Crystal record: InAl3O6 (R-3)

This crystal was derived from InAl3O6 (R3; itself made from Al2O3 by substitution) by rearranging the Al and In atoms into a pattern of space group R-3.

How was it computed?
PBE: plane-wave DFT (VASP), gave the structure
HSE06@PBE: hybrid DFT (GPAW), at the PBE geometry
MACE-MPA-0: machine-learned potential, relaxed for itself

Computing times, on virtual CPUs of a shared server
Method | k-points | One run
PBE (VASP) | 5×5×5 | not given
HSE06@PBE (GPAW) | 3×3×3 | 9.3 min on 6 CPUs
MACE-MPA-0 | n/a | under 1 s on 1 CPU
One run is the wall time to compute the 20-atom cell from scratch, at fixed geometry with those k-points, plus any analysis of its bands, orbitals and charges, which differs between methods.

Where are the atoms?
The crystal is trigonal (R-3). Its primitive cell in extended XYZ format, in Å:
20
Lattice="2.5017 4.333 0 2.5017 -4.333 0 -2.5017 1.4443 -9.0596" pbc="T T T"
O 0.807 1.515 -1.206
O 0.569 4.442 -5.687
O 1.716 2.948 -3.324
O -0.872 1.728 -7.903
O 3.288 -0.059 -1.206
O 0.872 -1.728 -5.687
O 0.909 -1.456 -1.206
O 1.06 1.619 -5.687
O 1.593 0.012 -3.324
O 1.441 2.714 -7.903
O 1.695 -2.96 -3.324
O 1.932 -0.109 -7.903
Al 2.502 1.444 -6.991
Al 2.502 -1.444 -2.5
Al 0 2.889 -6.598
Al 0 0 -2.03
Al 2.502 1.444 -0.355
Al 2.502 1.444 -4.175
In 0 0 -4.903
In 0 0 -8.686

What does the calculation predict?
Method | Band gap (eV) | Formation energy (eV/atom) | Volume per atom (Å³) | Bulk modulus (GPa)
PBE | 3.52 | −2.576 | 9.82 | n/a
HSE06@PBE | 5.21 | n/a | n/a | n/a
MACE-MPA-0 | n/a | −2.728 | 9.79 | 206

In PBE the gap is indirect; the valence edge is mainly O p.

What is known of its stability?
At 0 K, MACE-MPA-0 finds no imaginary vibration in a supercell of 80 atoms. In PBE another ordering, of space group R3, lies 23 meV/atom lower.